Relaxed structures: CdHgZn2S4

The Zn and Hg atoms of CdHgZn2S4 were arranged in different patterns on the sites that they share. All patterns used one cell of 16 atoms with 6 of these sites, and the atoms and the lattice relaxed.

CdHgZn2S4 (C2), relaxed in HSE06 (VASP):
{"group": "C2", "cell": {"a": 8.04, "b": 11.208, "c": 5.686, "beta": 134.99}, "sites": [["Cd", "2b", 0, 0.7501, 0.5], ["Hg", "2a", 0, 0.5002, 0], ["S", "4c", 0.2201, 0.1256, 0.4686], ["S", "4c", 0.2488, 0.8744, 0.0286], ["Zn", "2a", 0, 0.9999, 0], ["Zn", "2b", 0, 0.2499, 0.5]]}

CdHgZn2S4 (C2), relaxed in PBEsol (VASP):
{"group": "C2", "cell": {"a": 7.963, "b": 11.075, "c": 5.631, "beta": 135.0}, "sites": [["Cd", "2b", 0, 0.25, 0.5], ["Hg", "2a", 0, 0.4999, 0], ["S", "4c", 0.2181, 0.8742, 0.4662], ["S", "4c", 0.2481, 0.1259, 0.03], ["Zn", "2a", 0, 0, 0], ["Zn", "2b", 0, 0.75, 0.5]]}

CdHgZn2S4 (C2), relaxed in r2SCAN (VASP):
{"group": "C2", "cell": {"a": 8.026, "b": 11.128, "c": 5.676, "beta": 134.99}, "sites": [["Cd", "2b", 0, 0.75, 0.5], ["Hg", "2a", 0, 0.4997, 0], ["S", "4c", 0.2171, 0.1259, 0.4652], ["S", "4c", 0.2478, 0.8741, 0.031], ["Zn", "2a", 0, 0.0002, 0], ["Zn", "2b", 0, 0.25, 0.5]]}

CdHgZn2S4 (Fmm2), relaxed in HSE06 (VASP):
{"group": "Fmm2", "cell": {"a": 7.964, "b": 7.965, "c": 11.456}, "sites": [["Cd", "4a", 0, 0, 0.2669], ["Hg", "4a", 0, 0, 0.7668], ["S", "8c", 0, 0.2487, 0.129], ["S", "8d", 0.2487, 0, 0.4048], ["Zn", "8b", 0.25, 0.25, 0.0169]]}

CdHgZn2S4 (Fmm2), relaxed in PBEsol (VASP):
{"group": "Fmm2", "cell": {"a": 7.871, "b": 7.872, "c": 11.364}, "sites": [["Cd", "4a", 0, 0, 0.2668], ["Hg", "4a", 0, 0, 0.7669], ["S", "8c", 0, 0.2483, 0.128], ["S", "8d", 0.2482, 0, 0.4057], ["Zn", "8b", 0.25, 0.25, 0.0169]]}

CdHgZn2S4 (Fmm2), relaxed in r2SCAN (VASP):
{"group": "Fmm2", "cell": {"a": 7.918, "b": 7.923, "c": 11.461}, "sites": [["Cd", "4a", 0, 0, 0.2668], ["Hg", "4a", 0, 0, 0.7669], ["S", "8c", 0, 0.2482, 0.1277], ["S", "8d", 0.2481, 0, 0.4061], ["Zn", "8b", 0.25, 0.25, 0.0168]]}

CdHgZn2S4 (P1), relaxed in HSE06 (VASP):
16
Lattice="-2.8351 2.8327 -5.6702 2.8242 -2.8259 -5.6611 -5.6656 -5.6649 -0.0021" pbc="T T T"
S -1.243 -1.427 -10.015
S -4.183 -4.511 -9.877
Cd -5.613 -2.934 -8.523
Hg -2.72 -0.031 -8.501
S -1.491 -4.341 -7.116
S -4.068 -7.102 -6.986
S -4.081 -1.595 -7.044
S -6.975 -4.322 -6.914
Zn -5.542 -5.736 -5.662
Zn -2.77 -2.958 -5.67
Zn -8.381 -2.9 -5.674
Hg -5.626 -0.118 -5.665
S -1.325 -1.513 -4.431
S -4.232 -4.269 -4.294
Zn -5.596 -2.963 -2.826
Cd -2.699 -0.079 -2.82

CdHgZn2S4 (P1), relaxed in PBEsol (VASP):
16
Lattice="-2.8074 2.8039 -5.6163 2.7924 -2.7951 -5.6042 -5.605 -5.6042 -0.0031" pbc="T T T"
S -1.228 -1.41 -9.922
S -4.148 -4.474 -9.773
Cd -5.559 -2.895 -8.445
Hg -2.691 -0.015 -8.42
S -1.489 -4.291 -7.052
S -4.033 -1.582 -6.975
S -4.021 -7.024 -6.911
S -6.896 -4.269 -6.833
Zn -5.48 -5.676 -5.61
Zn -8.295 -2.866 -5.621
Zn -2.744 -2.93 -5.614
Hg -5.577 -0.118 -5.612
S -1.317 -1.494 -4.403
S -4.193 -4.219 -4.257
Zn -5.537 -2.936 -2.8
Cd -2.667 -0.077 -2.79

CdHgZn2S4 (P1), relaxed in r2SCAN (VASP):
16
Lattice="-2.8285 2.8233 -5.6567 2.8086 -2.8126 -5.6413 -5.6441 -5.6429 -0.0046" pbc="T T T"
S -1.238 -1.41 -9.991
S -4.179 -4.509 -9.838
Cd -5.604 -2.916 -8.504
Hg -2.724 -0.009 -8.477
S -1.506 -4.321 -7.103
S -4.044 -7.071 -6.959
S -4.065 -1.598 -7.021
S -6.947 -4.301 -6.879
Zn -5.516 -5.714 -5.654
Zn -2.769 -2.952 -5.657
Zn -8.347 -2.885 -5.66
Hg -5.618 -0.114 -5.646
S -1.329 -1.505 -4.444
S -4.225 -4.248 -4.289
Zn -5.574 -2.955 -2.823
Cd -2.686 -0.075 -2.812

CdHgZn2S4 (Ama2), relaxed in HSE06 (VASP):
{"group": "Ama2", "cell": {"a": 8.021, "b": 8.045, "c": 11.268}, "sites": [["Cd", "4b", 0.25, 0.2541, 0.2669], ["Hg", "4a", 0, 0, 0.5201], ["S", "4b", 0.25, 0.0151, 0.897], ["S", "4b", 0.25, 0.487, 0.8842], ["S", "8c", 0.0141, 0.264, 0.6421], ["Zn", "4a", 0, 0, 0.0158], ["Zn", "4b", 0.25, 0.2497, 0.7667]]}

CdHgZn2S4 (Ama2), relaxed in PBEsol (VASP):
{"group": "Ama2", "cell": {"a": 7.935, "b": 7.971, "c": 11.143}, "sites": [["Cd", "4b", 0.25, 0.255, 0.267], ["Hg", "4a", 0, 0, 0.5211], ["S", "4b", 0.25, 0.0163, 0.8971], ["S", "4b", 0.25, 0.4867, 0.8834], ["S", "8c", 0.0148, 0.2656, 0.6422], ["Zn", "4a", 0, 0, 0.0152], ["Zn", "4b", 0.25, 0.2496, 0.7667]]}

CdHgZn2S4 (Ama2), relaxed in r2SCAN (VASP):
{"group": "Ama2", "cell": {"a": 7.989, "b": 8.036, "c": 11.206}, "sites": [["Cd", "4b", 0.25, 0.2549, 0.2672], ["Hg", "4a", 0, 0, 0.5216], ["S", "4b", 0.25, 0.017, 0.8969], ["S", "4b", 0.25, 0.4863, 0.8833], ["S", "8c", 0.0152, 0.2661, 0.6421], ["Zn", "4a", 0, 0, 0.0152], ["Zn", "4b", 0.25, 0.2503, 0.7666]]}
